Trigonal Be4SiGe from first principles

This crystal was built from Mg4SiGe (R-3m) by replacing Mg by Be.

r2SCAN: meta-GGA DFT (VASP), gave the structure
PBEsol: plane-wave DFT (VASP), relaxed for itself
PET-OMAD-S: machine-learned potential, relaxed for itself
LDA: plane-wave DFT (Quantum ESPRESSO), relaxed for itself

Computing times, on virtual CPUs of a shared Intel Xeon server
Method | k-points | One run
r2SCAN (VASP) | 10×10×10 | not given
PBEsol (VASP) | 10×10×10 | not given
LDA (Quantum ESPRESSO) | 10×10×10 | 73 s on 4 CPUs
LAK (VASP) | 10×10×10 | not given
HLE17 (VASP) | 10×10×10 | not given
HSE06 (VASP) | 10×10×10 | not given
PET-OMAD-S | n/a | under 1 s on 1 CPU
One run is the wall time to compute the 6-atom cell from scratch, at fixed geometry with those k-points, plus any analysis of its bands, orbitals and charges, which differs between methods. HSE06 (VASP) takes its exact exchange from every second k-point along each axis.

A machine-learned potential finds that this structure, once disturbed, distorts and gains at least 14 meV per atom. The density of states is a broadened average over interpolated bands, and can be 20% or more from the value at the Fermi level itself.

data_Be4SiGe
_symmetry_space_group_name_H-M 'R-3m'
_symmetry_Int_Tables_number 166
_cell_length_a 3.765
_cell_length_b 3.765
_cell_length_c 18.433
_cell_angle_alpha 90
_cell_angle_beta 90
_cell_angle_gamma 120
loop_
_atom_site_label
_atom_site_fract_x
_atom_site_fract_y
_atom_site_fract_z
Be1 0 0 0.1261
Be2 0 0 0.3759
Si1 0 0 0.5
Ge1 0 0 0

Property | r2SCAN | PBEsol | PET-OMAD-S | LDA
Formation energy (eV/atom) | 0.237 | 0.222 | 0.217 | 0.223
Volume per atom (Å³) | 12.57 | 12.41 | 12.41 | 12.02
Bulk modulus (GPa) | n/a | 100 | 90 | n/a
Density of states at E_F (states/eV per atom) | 0.11 | 0.13 | n/a | 0.12
Shear modulus (GPa) | n/a | 49 | 46 | n/a
Debye temperature from elasticity (K) | n/a | 575 | 554 | n/a
Highest phonon at Γ (cm⁻¹) | n/a | 530 | 522 | 540

It has no band gap in r2SCAN, and the states at the Fermi level are mainly Be s and Be p. It has none in HSE06 either.

At 0 K, PBEsol finds it unstable, with imaginary vibration at the zone centre (down to 62i cm⁻¹). In r2SCAN it is unstable against its elements.